HfZrTa2Si2 (Fmm2)

The starting structure is that of Ta2Si (I4/mcm), with 1/4 of the Ta replaced by Hf and 1/4 of the Ta replaced by Zr in one ordered arrangement.

Method
Structure relaxed by r2SCAN in a DFT program. Relaxed separately: the hybrid HSE06.

Computing times, on virtual CPUs of a shared AMD EPYC server
Method | k-points | One run
r2SCAN | 10×10×10 | 2.8 min on 1 CPU
r2SCAN+SOC | 10×10×10 | 3.2 min on 2 CPUs
HSE06 | 8×8×8 | 86 s on 6 CPUs
One run is the wall time to compute the 6-atom cell from scratch, at fixed geometry with those k-points, plus any analysis of its bands, orbitals and charges, which differs between methods.

The plasma energy is the unscreened one, from the bands' slopes on the Fermi surface, which was sampled on a fine grid of its own, and not on the k-mesh. It is not the plasmon's energy, which is shifted by transitions between bands. Among metals that have been measured, Drude fits to optical data mostly come within 10% of such values for simple and noble metals. They are up to about 40% lower for transition metals and their compounds, and lower still for strongly correlated ones. The mean over directions is a root mean square. Spin-orbit coupling can matter with Hf and Ta: in tests on metals with 5d elements, it lowered the plasma energy by 5% typically and 17% at most. The resistivity is only the part that phonons cause in a perfect, ordered crystal, by the Boltzmann equation with harmonic phonons and no thermal expansion. In tests, half of 74 compounds measured 1.1 to 2 times r2SCAN's value, or 1.2 to 2.1 times PBEsol's, in part from their defects. A quarter measured more, carbides often several times as much, and a few about a third less than was computed. Spin-orbit coupling is left out, and can matter with Hf or Ta: in tests with Ta, W, Re, Ir and Pt, leaving it out put the resistivity 4 to 36% low. The mean over directions is the inverse of the mean conductivity, and is near a polycrystal's value. HSE06 tends to make a metal's bands too wide and its moments too large, so a GGA is often nearer to measurement.

Structure
data_HfZrTa2Si2
_symmetry_space_group_name_H-M 'Fmm2'
_symmetry_Int_Tables_number 42
_cell_length_a 5.155
_cell_length_b 9.119
_cell_length_c 8.795
_cell_angle_alpha 90
_cell_angle_beta 90
_cell_angle_gamma 90
loop_
_atom_site_label
_atom_site_fract_x
_atom_site_fract_y
_atom_site_fract_z
Si1 0.25 0.25 0.2504
Zr1 0 0 0.1601
Hf1 0 0 0.839
Ta1 0 0.3418 0.0001

Properties
Property | r2SCAN | HSE06
Formation energy (eV/atom) | −0.703 | −0.751
Volume per atom (Å³) | 17.23 | 17.22
Resistivity from phonons at 300 K (mean over directions), in μΩ cm | 27.1 | n/a
Drude plasma energy (mean over directions), in eV | 4.05 | n/a

It has no band gap in r2SCAN, and the states at the Fermi level are mainly Ta d and Zr d. It has none in HSE06 either.

Stability
At 0 K, r2SCAN finds no imaginary vibration in a supercell of 48 atoms.